Trigonal RbAu3PI from first principles

This crystal was built from CsAu3NI (P3m1; itself made from CsCu3S2 by substitution) by replacing Cs by Rb, then replacing N by P.

We optimised the atoms and lattice with plane-wave PBEsol in VASP, keeping the symmetry. For comparison we relaxed it with the machine-learned potential PET-OMat-S.

Computing times, on virtual CPUs of a shared server
Method | k-points | One run
PBEsol (VASP) | 8×8×6 | 4.2 min on 1 CPU
PET-OMat-S | n/a | under 1 s on 1 CPU
One run is the wall time to compute the 6-atom cell from scratch, at fixed geometry with those k-points, plus any analysis of its bands, orbitals and charges, which differs between methods.

Spin-orbit coupling is left out of the properties listed below, though the crystal holds I. The formation energy's elemental references include the I2 molecule and orthorhombic P.

The crystal is trigonal (P3m1). Its primitive cell in extended XYZ format, in Å:
6
Lattice="5.8588 0 0 -2.9294 5.0739 0 0 0 6.2536" pbc="T T T"
P 0 0 4.502
I 2.929 1.691 2.043
Rb 0 3.383 3.586
Au 2.929 3.324 6.003
Au 4.344 0.875 6.003
Au 1.515 0.875 6.003

Property | PBEsol | PET-OMat-S
Band gap (eV) | 0.07 | n/a
Formation energy (eV/atom) | −0.267 | −0.344
Volume per atom (Å³) | 30.98 | 34.87
Bulk modulus (GPa) | n/a | 9

At 0 K, PET-OMat-S finds no imaginary vibration in a supercell of 48 atoms.